Relaxed structures: Ti3MoS7Se

A uniaxial stress strained Ti3MoS7Se along [11-20]. Positive strain is tensile. The atoms and the rest of the lattice relaxed, so that the only stress is the imposed one.

Ti3MoS7Se (P3m1), relaxed in PBE+D3(BJ) (VASP):
{"group": "P3m1", "cell": {"a": 3.275, "c": 23.669}, "sites": [["Mo", "1b", "1/3", "2/3", 0.6247], ["S", "1a", 0, 0, 0.192], ["S", "1a", 0, 0, 0.5603], ["S", "1a", 0, 0, 0.6889], ["S", "1b", "1/3", "2/3", 0.3124], ["S", "1b", "1/3", "2/3", 0.44], ["S", "1b", "1/3", "2/3", 0.8084], ["S", "1b", "1/3", "2/3", 0.9359], ["Se", "1a", 0, 0, 0.0583], ["Ti", "1a", 0, 0, 0.3761], ["Ti", "1a", 0, 0, 0.8723], ["Ti", "1b", "1/3", "2/3", 0.1307]]}

Ti3MoS7Se (P3m1), +1.2% uniaxial strain along [11-20], relaxed in PBE+D3(BJ) (VASP):
{"group": "Cm", "cell": {"a": 5.65, "b": 3.314, "c": 23.617, "beta": 90.02}, "sites": [["Mo", "2a", 0.4997, 0.5, 0.3753], ["S", "2a", 0.0013, 0, 0.6876], ["S", "2a", 0.0014, 0, 0.0641], ["S", "2a", 0.0017, 0, 0.1914], ["S", "2a", 0.0018, 0, 0.5601], ["S", "2a", 0.1646, 0.5, 0.808], ["S", "2a", 0.1654, 0.5, 0.3111], ["S", "2a", 0.1656, 0.5, 0.4397], ["Se", "2a", 0.1652, 0.5, 0.9416], ["Ti", "2a", 0.0004, 0, 0.8692], ["Ti", "2a", 0.1665, 0.5, 0.1276], ["Ti", "2a", 0.1665, 0.5, 0.624]]}

Ti3MoS7Se (P3m1), +2.4% uniaxial strain along [11-20], relaxed in PBE+D3(BJ) (VASP):
{"group": "Cm", "cell": {"a": 5.627, "b": 3.353, "c": 23.562, "beta": 90.04}, "sites": [["Mo", "2a", 0.499, 0.5, 0.3754], ["S", "2a", 0.0029, 0, 0.6877], ["S", "2a", 0.0033, 0, 0.064], ["S", "2a", 0.0039, 0, 0.1913], ["S", "2a", 0.0041, 0, 0.5602], ["S", "2a", 0.1619, 0.5, 0.8081], ["S", "2a", 0.1636, 0.5, 0.3112], ["S", "2a", 0.164, 0.5, 0.4397], ["Se", "2a", 0.1633, 0.5, 0.9416], ["Ti", "2a", 0.0001, 0, 0.8692], ["Ti", "2a", 0.1669, 0.5, 0.1275], ["Ti", "2a", 0.167, 0.5, 0.6241]]}

Ti3MoS7Se (P3m1), +3.6% uniaxial strain along [11-20], relaxed in PBE+D3(BJ) (VASP):
{"group": "Cm", "cell": {"a": 5.602, "b": 3.393, "c": 23.514, "beta": 90.08}, "sites": [["Mo", "2a", 0.4966, 0.5, 0.3754], ["S", "2a", 0.0059, 0, 0.0639], ["S", "2a", 0.006, 0, 0.6877], ["S", "2a", 0.0068, 0, 0.1912], ["S", "2a", 0.0075, 0, 0.5603], ["S", "2a", 0.1584, 0.5, 0.8081], ["S", "2a", 0.1602, 0.5, 0.3113], ["S", "2a", 0.1609, 0.5, 0.4397], ["Se", "2a", 0.1615, 0.5, 0.9416], ["Ti", "2a", 0.1682, 0.5, 0.1274], ["Ti", "2a", 0.1687, 0.5, 0.6241], ["Ti", "2a", 0.4993, 0.5, 0.8692]]}

Ti3MoS7Se (P3m1), +3.6% uniaxial strain along [11-20], other dimensions held, relaxed in PBE+D3(BJ) (VASP):
{"group": "Cm", "cell": {"a": 5.672, "b": 3.393, "c": 23.669, "beta": 90.0}, "sites": [["Mo", "2a", 0.4975, 0.5, 0.6247], ["S", "2a", 0.004, 0, 0.3127], ["S", "2a", 0.0046, 0, 0.9357], ["S", "2a", 0.0048, 0, 0.8095], ["S", "2a", 0.0055, 0, 0.4391], ["S", "2a", 0.1607, 0.5, 0.1911], ["S", "2a", 0.1623, 0.5, 0.561], ["S", "2a", 0.1623, 0.5, 0.6883], ["Se", "2a", 0.1631, 0.5, 0.0588], ["Ti", "2a", 0.168, 0.5, 0.8727], ["Ti", "2a", 0.1681, 0.5, 0.3758], ["Ti", "2a", 0.4991, 0.5, 0.1306]]}
